YTaN2O (P21/c)

This crystal was built from LaTaN2O (P21/c) by replacing La by Y.

How was it computed?
VASP relaxed the cell in PBEsol, with PBE PAW potentials (N, O, Y_sv, Ta_pv), a 520 eV cutoff, Gaussian smearing of 0.02 eV, at least 30 steps in each loop of a response to a field. That geometry also served for the hybrid HSE06 (VASP). A copy was also relaxed with the machine-learned potential MACE-MPA-0.

Computing times, on virtual CPUs of a shared Intel Xeon server
Method | k-points | One run
PBEsol (VASP) | 4×4×3 | 3.2 min on 2 CPUs
r2SCAN (VASP) | 4×4×3 | 5.6 min on 2 CPUs
HSE06 (VASP) | 2×2×2 | 4.8 min on 16 CPUs
HSE06+BSE (VASP) | 5×5×3 | 47 min on 16 CPUs
MACE-MPA-0 | n/a | under 1 s on 1 CPU
One run is the wall time to compute the 20-atom cell from scratch, at fixed geometry with those k-points, plus any analysis of its bands, orbitals and charges, which differs between methods. The time of a method with +BSE in its name includes its semilocal bands and screening, but not the run whose gap it borrows.

Where are the atoms?
data_YTaN2O
_symmetry_space_group_name_H-M 'P21/c'
_symmetry_Int_Tables_number 14
_cell_length_a 5.585
_cell_length_b 5.593
_cell_length_c 7.858
_cell_angle_alpha 90
_cell_angle_beta 90.06
_cell_angle_gamma 90
loop_
_atom_site_label
_atom_site_fract_x
_atom_site_fract_y
_atom_site_fract_z
N1 0.2071 0.1874 0.0007
N2 0.5712 0.427 0.2264
O1 0.0745 0.5706 0.2223
Y1 0.7794 0.2296 0.0031
Ta1 0.2698 0.2426 0.2495

What does the calculation predict?
Property | Method and value
Band gap (eV) | PBEsol gives 1.71, HSE06 gives 2.74
Formation energy (eV/atom) | PBEsol gives −2.091, MACE-MPA-0 gives −2.029
Volume per atom (Å³) | PBEsol gives 12.27, MACE-MPA-0 gives 12.84
Bulk modulus (GPa) | MACE-MPA-0 gives 179
Harmonic-mean electron mass (m_e) | PBEsol gives 0.545

In PBEsol the gap is indirect; the valence edge is mainly N p; the conduction edge is mainly Ta d. Excitons were added by the Bethe-Salpeter equation (HSE06+BSE, in VASP), on r2SCAN bands moved rigidly to the gap of HSE06. The equation's k-mesh and limited bands can put its refractive index 5% off, or 10% near the absorption edge. HSE06's gap is often 1 to 3 eV too narrow in a wide-gap crystal, and about 1 eV in a thin film, which puts the excitons too low by as much, and an index up to 15% too high. In HSE06+BSE, the mean refractive index at 589 nm is 3.09.

What has been measured?
A sample of this composition has been made, with a cell that fits Pnma (Zou et al., 2023).

What is known of its stability?
At 0 K, MACE-MPA-0 finds no imaginary vibration in a supercell of 80 atoms.